Relaxed structures: GaAlO3

The Al and Ga atoms of GaAlO3 were arranged in different patterns on the sites that they share. All patterns used one cell of 20 atoms with 8 of these sites, and the atoms and the lattice relaxed.

GaAlO3 (R32), R32 order with 88% unlike pairs, relaxed in PBEsol (VASP):
{"group": "R32", "cell": {"a": 4.893, "c": 26.484}, "sites": [["Al", "6c", 0, 0, 0.3014], ["Al", "6c", 0, 0, 0.4481], ["Ga", "6c", 0, 0, 0.0521], ["Ga", "6c", 0, 0, 0.1974], ["O", "9d", 0, 0.3158, 0], ["O", "9e", 0, 0.2935, 0.5], ["O", "18f", 0.0127, 0.702, 0.2506]]}

GaAlO3 (R-3), relaxed in PBEsol (VASP):
{"group": "R-3", "cell": {"a": 4.892, "c": 26.508}, "sites": [["Al", "6c", 0, 0, 0.0722], ["Al", "6c", 0, 0, 0.3246], ["Ga", "6c", 0, 0, 0.1788], ["Ga", "6c", 0, 0, 0.4262], ["O", "18f", 0.001, 0.6896, 0.6265], ["O", "18f", 0.0011, 0.298, 0.8766]]}
